Crystal record: SrPb2Bi (P4/mmm)

This crystal was built from SrSn2Bi (P4/mmm) by replacing Sn by Pb.

Method
r2SCAN: meta-GGA DFT (our DFT code), gave the structure
HSE06: hybrid DFT (our DFT code), relaxed for itself
PBEsol: plane-wave DFT (our DFT code), relaxed for itself
PET-MAD-S 1.6: machine-learned potential, relaxed for itself

Computing times, on virtual CPUs of a shared AMD EPYC server
Method | k-points | One run
r2SCAN (our DFT code) | 8×8×7 | 38 s on 1 CPU
r2SCAN (VASP) | 8×8×7 | not given
PBEsol (our DFT code) | 8×8×7 | 24 s on 1 CPU
LAK (VASP) | 8×8×7 | not given
HSE06 (our DFT code) | 7×7×6 | 44 s on 4 CPUs
PET-MAD-S 1.6 | n/a | under 1 s on 1 CPU
One run is the wall time to compute the 4-atom cell from scratch, at fixed geometry with those k-points, plus any analysis of its bands, orbitals and charges, which differs between methods.

The Fermi velocity is from interpolated bands, which at times puts it 10 to 20% too low. HSE06 tends to make a metal's bands too wide and its moments too large, so a GGA is often nearer to measurement. The density of states is a broadened average over interpolated bands, and can be 20% or more from the value at the Fermi level itself.

Structure
The crystal is tetragonal (P4/mmm). Its primitive cell in POSCAR format:
SrPb2Bi
1.0
4.948 0 0
0 4.948 0
0 0 5.2011
Sr Pb Bi
1 2 1
Direct
0 0 0
0 0.5 0.5
0.5 0 0.5
0.5 0.5 0

Properties
Property | r2SCAN | HSE06 | PBEsol | PET-MAD-S 1.6
Formation energy (eV/atom) | −0.479 | −0.431 | −0.444 | −0.500
Volume per atom (Å³) | 31.83 | 31.79 | 30.57 | 31.90
Bulk modulus (GPa) | n/a | 39 | 43 | 39
Density of states at E_F (states/eV per atom) | 0.57 | 0.51 | 0.56 | n/a
Highest phonon at Γ (cm⁻¹) | 121 | n/a | 126 | 121
Mean Fermi velocity (10⁵ m/s) | 6.4 | 6.7 | 6.3 | n/a

It has no band gap in r2SCAN. It has none in HSE06 either. LAK in the program VASP disagrees on the volume per atom, giving 34.71 Å³.

Stability
At 0 K, PBEsol finds no imaginary vibration at the zone centre.